Relaxed structures: W3MoSi8

Biaxial strain was applied to W3MoSi8 in the (010) plane. Positive strain is tensile. Indices refer to the conventional cell of the ordered crystal (C2/m). On the tetragonal axes of the simpler crystal in which Mo and W aren't told apart, (010) is of the type {110}. The atoms and the rest of the lattice relaxed, so that the only stress is the imposed one.

W3MoSi8 (C2/m), relaxed in PBEsol (VASP):
{"group": "C2/m", "cell": {"a": 9.036, "b": 9.055, "c": 4.518, "beta": 119.86}, "sites": [["Mo", "2a", 0, 0, 0], ["Si", "4i", 0.1671, 0, 0.6649], ["Si", "4i", 0.1675, 0.5, 0.666], ["Si", "8j", 0.0826, 0.2498, 0.8347], ["W", "2b", 0, 0.5, 0], ["W", "4f", 0.25, 0.25, 0.5]]}

W3MoSi8 (C2/m), -3% biaxial strain in the (010) plane, relaxed in PBEsol (VASP):
{"group": "C2/m", "cell": {"a": 8.765, "b": 9.149, "c": 4.382, "beta": 119.86}, "sites": [["Mo", "2a", 0, 0, 0], ["Si", "4i", 0.1664, 0, 0.6654], ["Si", "4i", 0.1674, 0.5, 0.6671], ["Si", "8j", 0.083, 0.2499, 0.8339], ["W", "2b", 0, 0.5, 0], ["W", "4f", 0.25, 0.25, 0.5]]}

W3MoSi8 (C2/m), -1.5% biaxial strain in the (010) plane, relaxed in PBEsol (VASP):
{"group": "C2/m", "cell": {"a": 8.9, "b": 9.101, "c": 4.45, "beta": 119.86}, "sites": [["Mo", "2a", 0, 0, 0], ["Si", "4i", 0.1667, 0, 0.6652], ["Si", "4i", 0.1675, 0.5, 0.6666], ["Si", "8j", 0.0828, 0.2498, 0.8343], ["W", "2b", 0, 0.5, 0], ["W", "4f", 0.25, 0.25, 0.5]]}

W3MoSi8 (C2/m), +1.5% biaxial strain in the (010) plane, relaxed in PBEsol (VASP):
{"group": "C2/m", "cell": {"a": 9.172, "b": 9.01, "c": 4.585, "beta": 119.86}, "sites": [["Mo", "2a", 0, 0, 0], ["Si", "4i", 0.1675, 0, 0.6645], ["Si", "4i", 0.1676, 0.5, 0.6653], ["Si", "8j", 0.0824, 0.2497, 0.8352], ["W", "2b", 0, 0.5, 0], ["W", "4f", 0.25, 0.25, 0.5]]}

W3MoSi8 (C2/m), +3% biaxial strain in the (010) plane, relaxed in PBEsol (VASP):
{"group": "C2/m", "cell": {"a": 9.307, "b": 8.965, "c": 4.653, "beta": 119.86}, "sites": [["Mo", "2a", 0, 0, 0], ["Si", "4i", 0.1677, 0.5, 0.6645], ["Si", "4i", 0.1679, 0, 0.6641], ["Si", "8j", 0.0821, 0.2497, 0.8358], ["W", "2b", 0, 0.5, 0], ["W", "4f", 0.25, 0.25, 0.5]]}

W3MoSi8 (C2/m), +3% biaxial strain in the (010) plane, other dimensions held, relaxed in PBEsol (VASP):
{"group": "C2/m", "cell": {"a": 9.307, "b": 9.055, "c": 4.653, "beta": 119.86}, "sites": [["Mo", "2a", 0, 0, 0], ["Si", "4i", 0.1678, 0.5, 0.6643], ["Si", "4i", 0.168, 0, 0.6639], ["Si", "8j", 0.082, 0.2497, 0.836], ["W", "2b", 0, 0.5, 0], ["W", "4f", 0.25, 0.25, 0.5]]}
